Relaxed structures: H8CdC4N6S4

One point defect at a time was put into H8CdC4N6S4: C vacancy (2-fold site); S-on-C antisite (2-fold site); S interstitial. The perfect cell has 46 atoms. Its lattice was held, and the atoms relaxed.

H8CdC4N6S4 (P-1), relaxed in r2SCAN+D3(BJ) (VASP):
{"group": "P-1", "cell": {"a": 3.996, "b": 7.485, "c": 10.031, "alpha": 85.05, "beta": 80.49, "gamma": 77.08}, "sites": [["C", "2i", 0.1006, 0.8258, 0.3114], ["C", "2i", 0.2321, 0.3114, 0.1924], ["Cd", "1a", 0, 0, 0], ["H", "2i", 0.1253, 0.4697, 0.8666], ["H", "2i", 0.1307, 0.5021, 0.6928], ["H", "2i", 0.2476, 0.2435, 0.3921], ["H", "2i", 0.4399, 0.8962, 0.7201], ["N", "2i", 0.0296, 0.5452, 0.787], ["N", "2i", 0.0375, 0.0863, 0.7759], ["N", "2i", 0.3637, 0.2164, 0.2957], ["S", "2i", 0.2807, 0.7066, 0.4318], ["S", "2i", 0.394, 0.2536, 0.0271]]}

H8CdC4N6S4 (P-1), relaxed in rev-vdW-DF2 (VASP):
{"group": "P-1", "cell": {"a": 4.015, "b": 7.536, "c": 10.06, "alpha": 85.23, "beta": 80.43, "gamma": 76.92}, "sites": [["C", "2i", 0.1002, 0.8267, 0.3116], ["C", "2i", 0.2302, 0.3115, 0.1919], ["Cd", "1a", 0, 0, 0], ["H", "2i", 0.1279, 0.4695, 0.8678], ["H", "2i", 0.1359, 0.5009, 0.693], ["H", "2i", 0.243, 0.2426, 0.3922], ["H", "2i", 0.4398, 0.8965, 0.721], ["N", "2i", 0.0322, 0.5451, 0.7876], ["N", "2i", 0.0396, 0.0845, 0.775], ["N", "2i", 0.3613, 0.2164, 0.2951], ["S", "2i", 0.2818, 0.7068, 0.4317], ["S", "2i", 0.3933, 0.2535, 0.0258]]}

A neutral C vacancy (2-fold site) in H8CdC4N6S4 (P-1), 46-atom cell, spin-polarized, relaxed in r2SCAN+D3(BJ) (VASP):
45
Lattice="-2.194 7.3354 -0.0235 -7.9911 0.1411 -0.0308 -2.3672 0.5703 9.8701" pbc="T T T"
Cd -7.96 0.165 -0.03
Cd -6.171 7.338 0.076
S -5.87 1.952 0.246
S -1.918 1.878 0.281
H -7.299 4.038 1.274
H -3.306 4 1.328
C -2.168 2.41 1.907
C -6.17 2.455 1.877
N -6.946 3.512 2.067
N -2.927 3.478 2.112
N -10.05 6.977 2.165
N -6.172 6.858 2.287
H -1.079 0.934 2.778
H -5.077 0.97 2.754
N -5.644 1.814 2.902
N -1.621 1.782 2.93
H -7.107 3.902 2.988
H -3.01 3.875 3.038
C -9.583 6.343 3.047
S -5.34 6.139 3.379
H -5.929 2.049 3.85
H -1.889 2.025 3.88
S -8.987 5.469 4.262
S -7.604 2.544 5.633
S -3.668 2.542 5.585
H -6.688 5.89 5.978
H -10.639 6.042 5.967
C -6.924 1.715 6.838
C -2.975 1.726 6.786
H -5.421 4.066 6.849
H -9.464 4.199 6.795
N -6.844 6.19 6.933
N -10.929 6.273 6.915
H -7.405 7.025 7.094
H -11.464 7.125 7.076
N -6.41 1.103 7.712
N -2.444 1.116 7.651
N -9.612 4.575 7.724
N -5.602 4.446 7.772
C -10.383 5.632 7.935
C -6.332 5.533 7.961
H -9.23 4.055 8.507
H -5.239 3.932 8.569
S -10.651 6.129 9.568
S -6.585 6.062 9.59

A neutral C vacancy (2-fold site) in H8CdC4N6S4 (P-1), 46-atom cell, spin-polarized, relaxed in rev-vdW-DF2 (VASP):
45
Lattice="-2.1917 7.3764 -0.0395 -8.0286 0.1282 -0.033 -2.3752 0.5489 9.897" pbc="T T T"
Cd -7.988 0.157 -0.034
Cd -6.184 7.374 0.06
S -5.902 1.959 0.229
S -1.921 1.884 0.263
H -7.346 4.059 1.249
H -3.32 4.012 1.321
C -2.17 2.412 1.902
C -6.209 2.47 1.869
N -6.989 3.533 2.052
N -2.936 3.482 2.111
N -10.078 7.011 2.167
N -6.229 6.926 2.284
H -1.06 0.929 2.771
H -5.107 0.972 2.754
N -5.685 1.825 2.901
N -1.62 1.777 2.927
H -7.165 3.928 2.979
H -3.01 3.888 3.045
C -9.606 6.36 3.043
S -5.349 6.175 3.331
H -1.896 2.012 3.887
H -5.978 2.06 3.857
S -9.011 5.466 4.258
S -7.641 2.535 5.648
S -3.679 2.532 5.59
H -6.72 5.897 5.989
H -10.658 6.039 5.967
C -2.983 1.702 6.794
H -9.487 4.171 6.813
C -6.956 1.694 6.854
H -5.419 4.067 6.858
N -10.956 6.269 6.923
N -6.868 6.198 6.956
H -7.439 7.039 7.12
H -11.502 7.127 7.081
N -6.436 1.07 7.725
N -2.448 1.078 7.655
N -9.643 4.558 7.746
N -5.606 4.45 7.789
C -6.344 5.538 7.982
C -10.415 5.624 7.951
H -9.258 4.038 8.541
H -5.233 3.932 8.591
S -10.686 6.129 9.593
S -6.589 6.068 9.624

A neutral S-on-C antisite (2-fold site) in H8CdC4N6S4 (P-1), 46-atom cell, relaxed in r2SCAN+D3(BJ) (VASP):
46
Lattice="-2.194 7.3354 -0.0235 -7.9911 0.1411 -0.0308 -2.3672 0.5703 9.8701" pbc="T T T"
Cd -4.005 0.101 -0.008
S -1.898 1.936 0.245
S -5.931 1.973 0.291
H -7.45 3.968 1.327
H -3.356 3.998 1.275
C -2.203 2.435 1.874
C -6.226 2.452 1.927
N -7.035 3.489 2.121
N -2.979 3.492 2.07
N -10.154 6.981 2.17
N -6.167 7.034 2.218
S -5.191 5.954 2.573
H -5.067 1.012 2.814
H -1.091 0.983 2.76
N -1.684 1.797 2.908
N -5.675 1.836 2.951
H -7.295 3.804 3.049
H -3.17 3.843 3.003
C -9.587 6.377 3.018
H -1.974 2.033 3.855
H -5.943 2.098 3.896
S -8.852 5.565 4.192
S -4.877 5.491 4.442
S -3.631 2.487 5.624
S -7.686 2.6 5.587
H -6.67 6.064 5.915
H -10.563 5.993 5.991
H -5.464 4.176 6.712
C -2.923 1.648 6.796
C -6.979 1.802 6.792
H -9.404 4.154 6.866
N -10.808 6.272 6.937
N -6.941 6.26 6.876
H -11.373 7.109 7.078
H -7.485 7.099 7.069
N -5.611 4.545 7.644
N -2.376 1.041 7.654
N -6.443 1.212 7.667
N -9.593 4.524 7.79
C -6.374 5.604 7.87
C -10.325 5.612 7.973
H -5.218 4.031 8.425
H -9.231 4.011 8.589
S -6.618 6.074 9.515
S -10.617 6.139 9.596
Cd -4.563 7.896 9.842

A neutral S-on-C antisite (2-fold site) in H8CdC4N6S4 (P-1), 46-atom cell, relaxed in rev-vdW-DF2 (VASP):
46
Lattice="-2.1917 7.3764 -0.0395 -8.0286 0.1282 -0.033 -2.3752 0.5489 9.897" pbc="T T T"
Cd -4.032 0.097 -0.005
S -1.909 1.939 0.222
S -5.969 1.97 0.28
H -3.369 4.015 1.25
H -7.48 3.991 1.307
C -2.214 2.442 1.862
C -6.261 2.46 1.925
N -7.063 3.511 2.112
N -2.994 3.503 2.056
N -10.204 7.01 2.168
N -6.193 7.068 2.217
S -5.201 5.98 2.555
H -5.103 1.004 2.823
H -1.096 0.975 2.752
N -1.693 1.8 2.9
N -5.715 1.838 2.956
H -7.333 3.837 3.044
H -3.19 3.863 2.995
C -9.625 6.402 3.014
H -1.991 2.031 3.856
H -5.988 2.102 3.91
S -8.877 5.587 4.193
S -4.88 5.483 4.441
S -3.636 2.492 5.633
S -7.724 2.592 5.602
H -6.664 6.082 5.915
H -10.582 5.997 5.996
H -5.468 4.163 6.723
C -2.928 1.634 6.807
C -7.015 1.776 6.808
H -9.407 4.145 6.884
N -10.846 6.266 6.95
N -6.945 6.272 6.885
H -11.42 7.11 7.089
H -7.501 7.116 7.079
N -2.379 1.011 7.661
N -6.479 1.168 7.679
N -5.621 4.539 7.661
N -9.606 4.525 7.814
C -6.385 5.605 7.884
C -10.356 5.609 7.991
H -5.223 4.022 8.45
H -9.243 4.009 8.623
S -6.635 6.076 9.54
S -10.658 6.137 9.624
Cd -4.576 7.912 9.85

A neutral S interstitial in H8CdC4N6S4 (P-1), 46-atom cell, relaxed in r2SCAN+D3(BJ) (VASP):
47
Lattice="-2.194 7.3354 -0.0235 -7.9911 0.1411 -0.0308 -2.3672 0.5703 9.8701" pbc="T T T"
Cd -2.222 7.243 0.015
S -5.99 1.944 0.226
S -1.916 1.886 0.225
H -3.497 3.891 1.241
H -7.114 4.259 1.188
C -2.187 2.459 1.835
C -6.213 2.552 1.832
N -3.055 3.435 2.034
N -6.77 3.738 1.99
N -6.236 7.031 2.06
N -10.155 6.952 2.186
H -8.921 1.262 2.693
H -5.431 0.942 2.762
N -5.844 1.854 2.892
N -1.537 1.927 2.859
H -6.821 4.164 2.912
H -3.304 3.778 2.964
C -9.607 6.319 3.025
C -5.597 6.943 3.041
H -6.129 2.141 3.826
H -1.738 2.234 3.806
S -8.876 5.484 4.185
S -4.774 6.685 4.435
S -4.969 4.669 4.552
S -7.74 2.518 5.559
S -3.5 2.386 5.68
H -6.773 5.705 6.008
H -10.571 5.878 5.968
C -6.968 1.711 6.706
C -2.874 1.492 6.847
H -5.319 4.213 6.849
H -9.481 4.033 6.862
N -6.978 6.068 6.934
N -10.799 6.192 6.908
H -7.53 6.918 7.035
H -11.351 7.038 7.053
N -6.373 1.111 7.536
N -2.362 0.854 7.706
N -9.63 4.429 7.783
N -5.585 4.479 7.799
C -10.328 5.538 7.951
C -6.402 5.502 7.979
H -9.262 3.923 8.584
H -5.179 3.989 8.589
S -10.591 6.114 9.563
S -6.701 6.059 9.593
Cd -6.385 0.676 9.71

A neutral S interstitial in H8CdC4N6S4 (P-1), 46-atom cell, relaxed in rev-vdW-DF2 (VASP):
47
Lattice="-2.1917 7.3764 -0.0395 -8.0286 0.1282 -0.033 -2.3752 0.5489 9.897" pbc="T T T"
Cd -2.226 7.285 -0.004
S -6.025 1.935 0.207
S -1.935 1.898 0.211
H -3.526 3.911 1.23
H -7.166 4.255 1.185
C -6.249 2.539 1.827
C -2.214 2.465 1.834
N -3.088 3.445 2.033
N -6.814 3.726 1.992
N -6.245 7.054 2.066
N -10.202 6.989 2.179
H -5.439 0.919 2.749
H -0.95 1.112 2.722
N -5.872 1.832 2.886
N -1.568 1.923 2.862
H -6.843 4.164 2.92
H -3.36 3.783 2.971
C -9.65 6.342 3.014
C -5.594 6.954 3.045
H -6.173 2.103 3.831
H -1.774 2.225 3.821
S -8.914 5.492 4.174
S -4.764 6.688 4.445
S -5.021 4.649 4.56
S -7.768 2.511 5.561
S -3.501 2.391 5.689
H -6.792 5.727 6.009
H -10.541 5.922 5.964
C -6.991 1.701 6.718
H -5.308 4.239 6.849
C -2.878 1.478 6.858
H -9.491 4.025 6.865
N -6.999 6.088 6.946
N -10.807 6.21 6.913
H -7.555 6.947 7.05
H -11.369 7.062 7.062
N -6.392 1.098 7.551
N -2.366 0.826 7.716
N -9.649 4.428 7.793
N -5.582 4.501 7.809
C -10.349 5.542 7.96
C -6.414 5.519 7.993
H -9.282 3.913 8.603
H -5.178 3.999 8.605
S -10.624 6.113 9.585
S -6.719 6.072 9.619
Cd -6.416 0.649 9.739
